Relaxed structures: Ga8TeSe5S2

One point defect at a time was put into Ga8TeSe5S2: Se vacancy (site 1 of 5); Se vacancy (site 5 of 5); Se interstitial. The perfect cell has 48 atoms. Its lattice was held, and the atoms relaxed.

A neutral Se vacancy (site 1 of 5) in Ga8TeSe5S2 (P3m1), 48-atom cell, relaxed in r2SCAN+D3(BJ):
{"group": "P31m", "cell": {"a": 6.502, "c": 32.129}, "sites": [["Ga", "1a", 0, 0, 0.3304], ["Ga", "1a", 0, 0, 0.4062], ["Ga", "1a", 0, 0, 0.8412], ["Ga", "1a", 0, 0, 0.9169], ["Ga", "2b", "1/3", "2/3", 0.3301], ["Ga", "2b", "1/3", "2/3", 0.4057], ["Ga", "2b", "1/3", "2/3", 0.8404], ["Ga", "2b", "1/3", "2/3", 0.9164], ["Ga", "3c", 0, 0.2767, 0.6738], ["Ga", "3c", 0, 0.301, 0.5974], ["Ga", "3c", 0, 0.3333, 0.1613], ["Ga", "3c", 0, 0.3334, 0.0854], ["S", "1a", 0, 0, 0.1921], ["S", "2b", "1/3", "2/3", 0.1921], ["S", "3c", 0, 0.334, 0.9474], ["Se", "1a", 0, 0, 0.0495], ["Se", "2b", "1/3", "2/3", 0.0495], ["Se", "2b", "1/3", "2/3", 0.7036], ["Se", "3c", 0, 0.3317, 0.8048], ["Se", "3c", 0, 0.3329, 0.2943], ["Se", "3c", 0, 0.3345, 0.442], ["Te", "1a", 0, 0, 0.5437], ["Te", "2b", "1/3", "2/3", 0.5595]]}

A neutral Se vacancy (site 1 of 5) in Ga8TeSe5S2 (P3m1), 48-atom cell, relaxed in rVV10:
{"group": "P31m", "cell": {"a": 6.654, "c": 32.095}, "sites": [["Ga", "1a", 0, 0, 0.3297], ["Ga", "1a", 0, 0, 0.4071], ["Ga", "1a", 0, 0, 0.8405], ["Ga", "1a", 0, 0, 0.9178], ["Ga", "2b", "1/3", "2/3", 0.3293], ["Ga", "2b", "1/3", "2/3", 0.4066], ["Ga", "2b", "1/3", "2/3", 0.8395], ["Ga", "2b", "1/3", "2/3", 0.9171], ["Ga", "3c", 0, 0.2779, 0.6751], ["Ga", "3c", 0, 0.302, 0.5966], ["Ga", "3c", 0, 0.3333, 0.162], ["Ga", "3c", 0, 0.3334, 0.0846], ["S", "1a", 0, 0, 0.1934], ["S", "2b", "1/3", "2/3", 0.1934], ["S", "3c", 0, 0.3342, 0.9487], ["Se", "1a", 0, 0, 0.0479], ["Se", "2b", "1/3", "2/3", 0.0479], ["Se", "2b", "1/3", "2/3", 0.706], ["Se", "3c", 0, 0.3314, 0.8032], ["Se", "3c", 0, 0.3328, 0.2927], ["Se", "3c", 0, 0.3348, 0.4438], ["Te", "1a", 0, 0, 0.5419], ["Te", "2b", "1/3", "2/3", 0.5577]]}

A neutral Se vacancy (site 5 of 5) in Ga8TeSe5S2 (P3m1), 48-atom cell, relaxed in r2SCAN+D3(BJ):
{"group": "P31m", "cell": {"a": 6.502, "c": 32.129}, "sites": [["Ga", "1a", 0, 0, 0.3289], ["Ga", "1a", 0, 0, 0.4047], ["Ga", "1a", 0, 0, 0.8453], ["Ga", "1a", 0, 0, 0.921], ["Ga", "2b", "1/3", "2/3", 0.3292], ["Ga", "2b", "1/3", "2/3", 0.4049], ["Ga", "2b", "1/3", "2/3", 0.8459], ["Ga", "2b", "1/3", "2/3", 0.9218], ["Ga", "3c", 0, 0.2893, 0.0833], ["Ga", "3c", 0, 0.3212, 0.1599], ["Ga", "3c", 0, 0.3333, 0.5938], ["Ga", "3c", 0, 0.3333, 0.6691], ["S", "1a", 0, 0, 0.195], ["S", "2b", "1/3", "2/3", 0.1881], ["S", "3c", 0, 0.3316, 0.9523], ["Se", "1a", 0, 0, 0.7053], ["Se", "2b", "1/3", "2/3", 0.0513], ["Se", "2b", "1/3", "2/3", 0.7052], ["Se", "3c", 0, 0.3331, 0.4409], ["Se", "3c", 0, 0.334, 0.2932], ["Se", "3c", 0, 0.3341, 0.8098], ["Te", "1a", 0, 0, 0.5502], ["Te", "2b", "1/3", "2/3", 0.5503]]}

A neutral Se vacancy (site 5 of 5) in Ga8TeSe5S2 (P3m1), 48-atom cell, relaxed in rVV10:
{"group": "P31m", "cell": {"a": 6.654, "c": 32.095}, "sites": [["Ga", "1a", 0, 0, 0.328], ["Ga", "1a", 0, 0, 0.4054], ["Ga", "1a", 0, 0, 0.8444], ["Ga", "1a", 0, 0, 0.9217], ["Ga", "2b", "1/3", "2/3", 0.3283], ["Ga", "2b", "1/3", "2/3", 0.4056], ["Ga", "2b", "1/3", "2/3", 0.8451], ["Ga", "2b", "1/3", "2/3", 0.9226], ["Ga", "3c", 0, 0.2909, 0.0822], ["Ga", "3c", 0, 0.3227, 0.1608], ["Ga", "3c", 0, 0.3332, 0.5931], ["Ga", "3c", 0, 0.3333, 0.6701], ["S", "1a", 0, 0, 0.196], ["S", "2b", "1/3", "2/3", 0.1898], ["S", "3c", 0, 0.3313, 0.9536], ["Se", "1a", 0, 0, 0.7071], ["Se", "2b", "1/3", "2/3", 0.0492], ["Se", "2b", "1/3", "2/3", 0.7071], ["Se", "3c", 0, 0.333, 0.4426], ["Se", "3c", 0, 0.334, 0.2915], ["Se", "3c", 0, 0.3342, 0.8082], ["Te", "1a", 0, 0, 0.5488], ["Te", "2b", "1/3", "2/3", 0.5488]]}

A neutral Se interstitial in Ga8TeSe5S2 (P3m1), 48-atom cell, relaxed in r2SCAN+D3(BJ):
49
Lattice="5.631 -3.2511 0 -5.631 -3.2511 0 0 0 -32.1294" pbc="T T T"
S 1.733 -5.487 -30.657
S -0.145 -2.233 -30.658
S 3.607 -2.235 -30.664
Ga -0.148 -4.403 -29.691
Ga 3.608 -4.399 -29.684
Ga 1.732 -1.153 -29.684
Ga -0.187 -4.417 -27.275
Ga 3.571 -4.412 -27.265
Ga 1.696 -1.168 -27.266
Se 1.686 -5.499 -26.135
Se -0.187 -2.255 -26.132
Se 3.573 -2.246 -26.122
Se 3.337 -4.475 -23.126
Se 1.46 -1.226 -23.124
Se -0.416 -4.472 -22.901
Ga 1.534 -5.607 -21.911
Ga 3.259 -2.355 -21.91
Ga -0.422 -2.218 -21.906
Ga -4.036 -2.4 -19.496
Ga 3.185 -2.389 -19.496
Ga -0.438 -2.13 -19.49
Se -0.424 -4.471 -18.775
Te 3.309 -4.478 -17.941
Te 1.442 -1.233 -17.943
Te -0.788 -4.766 -16.186
Se -3.284 -2.006 -13.897
Se 0.476 -2.003 -13.896
Se -1.413 -5.259 -13.504
Ga -3.411 -4.098 -12.632
Ga 0.584 -4.108 -12.636
Ga -1.406 -1.071 -12.64
Ga -3.36 -4.146 -10.217
Ga 0.505 -4.145 -10.22
Ga -1.43 -0.991 -10.222
Se -1.43 -5.265 -9.191
Se -3.309 -2.012 -9.029
Se 0.443 -2.012 -9.031
S -3.532 -4.235 -6.067
S 0.216 -4.236 -6.076
S -1.657 -0.979 -6.068
Ga -1.658 -5.318 -5.094
Ga -3.539 -2.066 -5.098
Ga 0.217 -2.07 -5.098
Ga -1.696 -5.332 -2.677
Ga -3.576 -2.08 -2.68
Ga 0.18 -2.083 -2.68
Se -3.576 -4.248 -1.544
Se 0.179 -4.248 -1.539
Se -1.698 -0.999 -1.543

A neutral Se interstitial in Ga8TeSe5S2 (P3m1), 48-atom cell, relaxed in rVV10:
49
Lattice="5.7621 -3.3268 0 -5.7621 -3.3268 0 0 0 -32.0948" pbc="T T T"
S 1.78 -5.598 -30.661
S -0.143 -2.267 -30.663
S 3.697 -2.27 -30.668
Ga -0.146 -4.487 -29.684
Ga 3.698 -4.485 -29.677
Ga 1.778 -1.162 -29.677
Ga -0.187 -4.495 -27.226
Ga 3.659 -4.49 -27.216
Ga 1.739 -1.171 -27.216
Se 1.73 -5.601 -26.064
Se -0.187 -2.284 -26.06
Se 3.662 -2.273 -26.051
Se 1.51 -1.166 -23.15
Se 3.434 -4.493 -23.148
Se -0.406 -4.483 -22.905
Ga 1.592 -5.655 -21.903
Ga 3.347 -2.323 -21.909
Ga -0.413 -2.17 -21.892
Ga -4.072 -2.36 -19.439
Ga 3.267 -2.343 -19.446
Ga -0.414 -2.041 -19.424
Se -0.4 -4.465 -18.78
Te 3.412 -4.467 -17.837
Te 1.511 -1.153 -17.834
Te -0.794 -4.859 -16.161
Se -3.382 -2.161 -13.961
Se 0.473 -2.161 -13.955
Se -1.47 -5.492 -13.491
Ga -1.457 -1.226 -12.666
Ga -3.528 -4.291 -12.647
Ga 0.593 -4.309 -12.645
Ga -3.451 -4.332 -10.188
Ga 0.508 -4.335 -10.185
Ga -1.477 -1.113 -10.201
Se -1.475 -5.485 -9.15
Se -3.396 -2.151 -8.974
Se 0.44 -2.15 -8.98
S -3.628 -4.359 -6.098
S 0.205 -4.36 -6.108
S -1.71 -1.026 -6.101
Ga -1.711 -5.467 -5.115
Ga -3.635 -2.138 -5.119
Ga 0.207 -2.143 -5.118
Ga -1.752 -5.474 -2.656
Ga -3.675 -2.146 -2.658
Ga 0.167 -2.149 -2.658
Se -3.676 -4.364 -1.502
Se 0.167 -4.364 -1.498
Se -1.754 -1.039 -1.501
